Relaxed structures: MnFeNi

Biaxial strain was applied to MnFeNi in the (001) plane. Positive strain is tensile. The atoms and the rest of the lattice relaxed, so that the only stress is the imposed one.

MnFeNi (I4mm), -1.5% biaxial strain in the (001) plane, spin-polarized, relaxed in PBEsol (VASP) (doubtful):
{"group": "I4mm", "cell": {"a": 2.395, "c": 10.73}, "sites": [["Fe", "2a", 0, 0, 0.9979], ["Mn", "2a", 0, 0, 0.3352], ["Ni", "2a", 0, 0, 0.6669]]}

MnFeNi (I4mm), +0.75% biaxial strain in the (001) plane, spin-polarized, relaxed in PBEsol (VASP):
{"group": "I4mm", "cell": {"a": 2.45, "c": 10.261}, "sites": [["Fe", "2a", 0, 0, 0.9936], ["Mn", "2a", 0, 0, 0.3395], ["Ni", "2a", 0, 0, 0.6669]]}

MnFeNi (I4mm), +1.5% biaxial strain in the (001) plane, spin-polarized, relaxed in PBEsol (VASP):
{"group": "I4mm", "cell": {"a": 2.468, "c": 10.179}, "sites": [["Fe", "2a", 0, 0, 0.9932], ["Mn", "2a", 0, 0, 0.3399], ["Ni", "2a", 0, 0, 0.6669]]}

MnFeNi (I4mm), +1.5% biaxial strain in the (001) plane, other dimensions held, spin-polarized, relaxed in PBEsol (VASP) (doubtful):
{"group": "I4mm", "cell": {"a": 2.468, "c": 10.582}, "sites": [["Fe", "2a", 0, 0, 0.9976], ["Mn", "2a", 0, 0, 0.3357], ["Ni", "2a", 0, 0, 0.6667]]}
